Crystal record: Na2PtVO4 (C2/m)

This crystal was built from Na2NiVO4 (C2/m; itself made from LiVO2 by substitution) by replacing Ni by Pt.

Method
Structure relaxed by PBE in the program VASP.

Computing times, on virtual CPUs of a shared server
Method | k-points | One run
PBE (VASP) | 12×12×7 | 3.8 min on 16 CPUs
One run is the wall time to compute the 8-atom cell from scratch, at fixed geometry with those k-points, plus any analysis of its bands, orbitals and charges, which differs between methods.

An atom moved by 1.0 Å as the cell relaxed, so its bonds may not be those that it was built with. The cell's proportions changed by 48% as it relaxed. A machine-learned potential finds that this structure, once disturbed, distorts and gains at least 179 meV per atom. The density of states is a broadened average over interpolated bands, and can be 20% or more from the value at the Fermi level itself.

Structure
The crystal is monoclinic (C2/m). Its primitive cell in fractional coordinates:
a, b, c = 6.893, 6.893, 6.281 Å; α, β, γ = 119.77°, 119.77°, 25.45°
O 0.0442 0.0442 0.8482
O 0.9558 0.9558 0.1518
O 0.6417 0.6417 0.2533
O 0.3583 0.3583 0.7467
Na 0.7242 0.7242 0.6817
Na 0.2758 0.2758 0.3183
V 0.5 0.5 0
Pt 0 0 0.5

Properties
Method | Formation energy (eV/atom) | Volume per atom (Å³) | Density of states at E_F (states/eV per atom)
PBE | −1.454 | 13.80 | 0.39

It has no band gap in PBE, and the states at the Fermi level are mainly Pt d and O p. With 16×16×9 k-points in place of 12×12×7, PBE gives a density of states at E_F of 0.44 states/eV per atom. The machine-learned potential SevenNet-0 has no result, as it relaxes the crystal to another structure.